Magnetic moments of Pr2NiO4 (P42/ncm)

The starting structure is Materials Project mp-505093.

Method
VASP relaxed the atoms and the lattice in PBE+U, with PBE PAW potentials (O, Ni_pv, Pr_3), a 520 eV cutoff, Gaussian smearing of 0.05 eV, U = 6.2 eV on Ni d and 4×4×2 k-points along the computed cell's own vectors. r2SCAN was run once at that geometry, with no U, from the same starting spins. The spins are collinear and spin–orbit coupling is left out, so no moment has an orbital part. An atom's moment is the part within a sphere round it, so the atoms' moments needn't add up to the cell's. In a test, such moments on V to Ni lay typically 0.2 to 0.4 μB from measured ordered moments. In a test, a search of spin orders like the one below ended with antiparallel spins for three in four known antiferromagnets, and with parallel ones for seven in eight ferromagnets.

Computing times, on virtual CPUs of a shared Intel Xeon server
Method | k-points | Work | Runs | Total CPU time
PBE+U (VASP) | 4×4×2 | 1 cell of 28 atoms, relaxed | 6 | 5.8 h
r2SCAN (VASP) | 4×4×2 | 1 cell of 28 atoms, fixed geometry | 1 | 1.9 h
A total includes any relaxation, mostly from another method's geometry, and further runs for band edges, spin states, other properties or references, whose cells and meshes can differ.

The 4f electrons of Pr are frozen in the core, as in Pr³⁺, so no computed moment includes theirs. By Hund's rules the free ion has 3.2 μB, from spin and orbit together, and a crystal's field can lower that. The PBE+U formation energy is against the pure elements, each relaxed by the same method but with no U on Ni. It includes the fitted corrections of Wang et al. (2021) that the Materials Project uses: −0.687 eV for each O and −2.541 eV for each Ni. In a test on known compounds, such values lay typically 0.05 eV per atom from measured enthalpies, and over 0.18 in one case of ten. It doesn't show whether the crystal is stable against other compounds.

Structure
The crystal is tetragonal (P42/ncm). Its 28-atom cell in extended XYZ format, in Å:
28
Lattice="5.5733 0 0 0 5.5733 0 0 0 12.2927" pbc="T T T"
O 2.787 0 8.897
O 2.787 0 2.751
O 0 2.787 3.396
O 0 2.787 9.542
O 0 0 9.219
O 2.787 2.787 3.073
O 2.787 2.787 9.219
O 0 0 3.073
O 1.671 4.458 11.42
O 3.902 4.458 5.274
O 1.671 1.116 5.274
O 4.458 3.902 0.873
O 1.116 1.671 0.873
O 3.902 1.116 11.42
O 4.458 1.671 7.019
O 1.116 3.902 7.019
Ni 1.393 4.18 9.219
Ni 4.18 4.18 3.073
Ni 1.393 1.393 3.073
Ni 4.18 1.393 9.219
Pr 1.31 4.097 1.393
Pr 4.263 4.097 7.54
Pr 1.31 1.477 7.54
Pr 4.097 4.263 10.899
Pr 1.477 1.31 10.899
Pr 4.263 1.477 1.393
Pr 4.097 1.31 4.753
Pr 1.477 4.263 4.753

Spin moments in μB, without the 4f electrons of Pr, in the same order of atoms:
PBE+U: 0.00 0.00 0.00 0.00 0.00 0.00 0.00 0.00 0.03 0.03 −0.03 0.03 −0.03 −0.03 −0.03 0.03 1.72 1.72 −1.72 −1.72 0.00 0.00 0.00 0.00 0.00 0.00 0.00 0.00
r2SCAN: 0.00 0.00 0.00 0.00 0.00 0.00 0.00 0.00 0.05 0.05 −0.05 0.05 −0.05 −0.05 −0.05 0.05 1.56 1.56 −1.56 −1.56 0.01 0.01 −0.01 0.01 −0.01 −0.01 −0.01 0.01

Results
Net spin moment of the 28-atom cell, without the 4f electrons of Pr: PBE+U gives 0.00 μB, r2SCAN gives 0.00 μB
Formation energy: PBE+U gives −2.984 eV/atom
Volume: PBE+U gives 13.64 Å³ per atom

In PBE+U the state given has antiparallel spins that cancel, and a gap at the computed k-points. Its spins started with sizes of 3 μB on Ni. The crystal was first relaxed from a start with parallel spins, and two other patterns of signs were then tried at that geometry. The lower lay 76 meV per atom of Ni below the first state, so it was relaxed in its turn and is the one given. The first had parallel spins, with a net moment of 8.00 μB for this cell. An order that wasn't tried may lie lower. The relaxation kept the symmetry of the atoms and their starting spins. Any distortions of under 0.02 Å were then averaged out.

Experiment
The measured lattice constant a is 5.49 Å (Fernández-Díaz et al., 1993), while PBE+U gives 5.573 Å. The measured lattice constant c is 12.17 Å (Fernández-Díaz et al., 1993), while PBE+U gives 12.293 Å. The measured ordered moment of Pr is 1.28 μB (Fernandez-Diaz et al., 1991; it includes the orbital moment).